Relaxed structures: CaF2

A uniaxial stress strained CaF2 along [110]. Positive strain is tensile. The atoms and the rest of the lattice relaxed, so that the only stress is the imposed one.

CaF2 (Fm-3m), -2% uniaxial strain along [110], relaxed in r2SCAN (our DFT code):
{"group": "Immm", "cell": {"a": 3.769, "b": 3.883, "c": 5.457}, "sites": [["Ca", "2a", 0, 0, 0], ["F", "4j", 0, 0.5, 0.2478]]}

CaF2 (Fm-3m), -2% uniaxial strain along [110], relaxed in PBEsol (our DFT code):
{"group": "Immm", "cell": {"a": 3.756, "b": 3.87, "c": 5.438}, "sites": [["Ca", "2a", 0, 0, 0], ["F", "4j", 0, 0.5, 0.2479]]}

CaF2 (Fm-3m), -2% uniaxial strain along [110], relaxed in WC (Quantum ESPRESSO):
{"group": "Immm", "cell": {"a": 3.758, "b": 3.872, "c": 5.441}, "sites": [["Ca", "2a", 0, 0, 0], ["F", "4j", 0, 0.5, 0.2479]]}

CaF2 (Fm-3m), -2% uniaxial strain along [110], relaxed in r2SCAN+D4 (our DFT code):
{"group": "Immm", "cell": {"a": 3.762, "b": 3.875, "c": 5.447}, "sites": [["Ca", "2a", 0, 0, 0], ["F", "4j", 0, 0.5, 0.2478]]}

CaF2 (Fm-3m), -1% uniaxial strain along [110], relaxed in r2SCAN (our DFT code):
{"group": "Immm", "cell": {"a": 3.808, "b": 3.864, "c": 5.448}, "sites": [["Ca", "2a", 0, 0, 0], ["F", "4j", 0, 0.5, 0.249]]}

CaF2 (Fm-3m), -1% uniaxial strain along [110], relaxed in PBEsol (our DFT code):
{"group": "Immm", "cell": {"a": 3.795, "b": 3.851, "c": 5.429}, "sites": [["Ca", "2a", 0, 0, 0], ["F", "4j", 0, 0.5, 0.249]]}

CaF2 (Fm-3m), -1% uniaxial strain along [110], relaxed in WC (Quantum ESPRESSO):
{"group": "Immm", "cell": {"a": 3.797, "b": 3.853, "c": 5.432}, "sites": [["Ca", "2a", 0, 0, 0], ["F", "4j", 0, 0.5, 0.249]]}

CaF2 (Fm-3m), -1% uniaxial strain along [110], relaxed in r2SCAN+D4 (our DFT code):
{"group": "Immm", "cell": {"a": 3.8, "b": 3.856, "c": 5.437}, "sites": [["Ca", "2a", 0, 0, 0], ["F", "4j", 0, 0.5, 0.2489]]}

CaF2 (Fm-3m), +1% uniaxial strain along [110], relaxed in r2SCAN (our DFT code):
{"group": "Immm", "cell": {"a": 3.828, "b": 3.885, "c": 5.431}, "sites": [["Ca", "2a", 0, 0, 0], ["F", "4j", 0, 0.5, 0.249]]}

CaF2 (Fm-3m), +1% uniaxial strain along [110], relaxed in PBEsol (our DFT code):
{"group": "Immm", "cell": {"a": 3.815, "b": 3.871, "c": 5.413}, "sites": [["Ca", "2a", 0, 0, 0], ["F", "4j", 0, 0.5, 0.2491]]}

CaF2 (Fm-3m), +1% uniaxial strain along [110], relaxed in WC (Quantum ESPRESSO):
{"group": "Immm", "cell": {"a": 3.817, "b": 3.873, "c": 5.416}, "sites": [["Ca", "2a", 0, 0, 0], ["F", "4j", 0, 0.5, 0.2491]]}

CaF2 (Fm-3m), +1% uniaxial strain along [110], relaxed in r2SCAN+D4 (our DFT code):
{"group": "Immm", "cell": {"a": 3.821, "b": 3.877, "c": 5.421}, "sites": [["Ca", "2a", 0, 0, 0], ["F", "4j", 0, 0.5, 0.249]]}

CaF2 (Fm-3m), +2% uniaxial strain along [110], relaxed in r2SCAN (our DFT code):
{"group": "Immm", "cell": {"a": 3.811, "b": 3.923, "c": 5.424}, "sites": [["Ca", "2a", 0, 0, 0], ["F", "4j", 0, 0.5, 0.2481]]}

CaF2 (Fm-3m), +2% uniaxial strain along [110], relaxed in PBEsol (our DFT code):
{"group": "Immm", "cell": {"a": 3.797, "b": 3.91, "c": 5.406}, "sites": [["Ca", "2a", 0, 0, 0], ["F", "4j", 0, 0.5, 0.2482]]}

CaF2 (Fm-3m), +2% uniaxial strain along [110], relaxed in WC (Quantum ESPRESSO):
{"group": "Immm", "cell": {"a": 3.8, "b": 3.912, "c": 5.409}, "sites": [["Ca", "2a", 0, 0, 0], ["F", "4j", 0, 0.5, 0.2482]]}

CaF2 (Fm-3m), +2% uniaxial strain along [110], relaxed in r2SCAN+D4 (our DFT code):
{"group": "Immm", "cell": {"a": 3.804, "b": 3.915, "c": 5.413}, "sites": [["Ca", "2a", 0, 0, 0], ["F", "4j", 0, 0.5, 0.2481]]}

CaF2 (Fm-3m), +2% uniaxial strain along [110], other dimensions held, relaxed in r2SCAN (our DFT code):
{"group": "Immm", "cell": {"a": 3.846, "b": 3.923, "c": 5.439}, "sites": [["Ca", "2a", 0, 0, 0], ["F", "4j", 0, 0.5, 0.2488]]}

CaF2 (Fm-3m), +2% uniaxial strain along [110], other dimensions held, relaxed in PBEsol (our DFT code):
{"group": "Immm", "cell": {"a": 3.833, "b": 3.91, "c": 5.421}, "sites": [["Ca", "2a", 0, 0, 0], ["F", "4j", 0, 0.5, 0.2489]]}

CaF2 (Fm-3m), +2% uniaxial strain along [110], other dimensions held, relaxed in WC (Quantum ESPRESSO):
{"group": "Immm", "cell": {"a": 3.835, "b": 3.912, "c": 5.423}, "sites": [["Ca", "2a", 0, 0, 0], ["F", "4j", 0, 0.5, 0.2489]]}

CaF2 (Fm-3m), +2% uniaxial strain along [110], other dimensions held, relaxed in r2SCAN+D4 (our DFT code):
{"group": "Immm", "cell": {"a": 3.839, "b": 3.915, "c": 5.429}, "sites": [["Ca", "2a", 0, 0, 0], ["F", "4j", 0, 0.5, 0.2488]]}
